Computed properties of Sn2GeTe6 (R-3)

This crystal was modelled from Sn2GeSe6 (R-3; itself made from SnSe2 by substitution) by replacing Se by Te.

Structure relaxed by r2SCAN+rVV10 in the program VASP. Relaxed separately: rev-vdW-DF2 (VASP) and optPBE-vdW (VASP).

Computing times, on virtual CPUs of a shared AMD EPYC server
Method | k-points | One run
r2SCAN+rVV10 (VASP) | 6×6×6 | 3.5 min on 6 CPUs
rev-vdW-DF2 (VASP) | 6×6×6 | 2.6 min on 4 CPUs
optPBE-vdW (VASP) | 6×6×6 | 4.5 min on 2 CPUs
r2SCAN (VASP) | 6×6×6 | 5.9 min on 1 CPU
HSE06 (VASP) | 3×3×3 | 4.9 min on 16 CPUs
One run is the wall time to compute the 9-atom cell from scratch, at fixed geometry with those k-points, plus any analysis of its bands, orbitals and charges, which differs between methods.

The cell's proportions changed by 22% as it relaxed. optPBE-vdW is a nonlocal van der Waals functional whose exchange was fitted to molecular dimers. The density of states is a broadened average over interpolated bands, and can be 20% or more from the value at the Fermi level itself.

{"space_group": "R-3 (No. 148, hexagonal axes)", "abc_angstrom": [7.38, 7.38, 16.95], "angles": [90, 90, 120], "sites": [["Ge", "3a", 0, 0, 0], ["Te", "18f", 0.0027, 0.3252, 0.1001], ["Sn", "6c", 0, 0, 0.3323]]}

Formation energy (eV/atom): r2SCAN+rVV10 gives −0.072, rev-vdW-DF2 gives −0.086, optPBE-vdW gives −0.067
Volume per atom (Å³): r2SCAN+rVV10 gives 29.61, rev-vdW-DF2 gives 30.10, optPBE-vdW gives 31.34
Density of states at E_F (states/eV per atom): r2SCAN+rVV10 gives 0.49, rev-vdW-DF2 gives 0.55, optPBE-vdW gives 0.60

It has no band gap in r2SCAN+rVV10, and the states at the Fermi level are mainly Te p. With 7×7×7 k-points in place of 6×6×6, r2SCAN+rVV10 gives a density of states at E_F of 0.53 states/eV per atom.